Relaxed structures: TiO2

Superlattices of TiO2 and GeO2 were built with (001) interfaces. Each has n planes of Ti and then n of Ge, and n was varied. Each stands free: its atoms and lattice relaxed, so the two kinds of layer share one in-plane lattice. The two pure crystals are given unstrained, in the same structure.

TiGeO4 (I-4m2), 1 + 1 superlattice, relaxed in r2SCAN (VASP):
{"group": "I-4m2", "cell": {"a": 3.709, "c": 9.628}, "sites": [["Ge", "2c", 0, 0.5, 0.25], ["O", "4e", 0, 0, 0.2912], ["O", "4f", 0, 0.5, 0.0538], ["Ti", "2b", 0, 0, 0.5]]}

TiGeO4 (Pmma), 2 + 2 superlattice, relaxed in r2SCAN (VASP):
{"group": "Pmma", "cell": {"a": 3.743, "b": 3.704, "c": 9.516}, "sites": [["Ge", "2e", 0.25, 0, 0.8824], ["O", "2e", 0.25, 0, 0.0792], ["O", "2e", 0.25, 0, 0.6833], ["O", "2f", 0.25, 0.5, 0.4187], ["O", "2f", 0.25, 0.5, 0.8397], ["Ti", "2f", 0.25, 0.5, 0.6292]]}

GeO2 (I41/amd), relaxed in r2SCAN (VASP):
{"group": "I4_1/amd", "origin": 2, "cell": {"a": 3.709, "c": 9.062}, "sites": [["Ge", "4a", 0, 0.25, 0.875], ["O", "8e", 0, 0.25, 0.082]]}
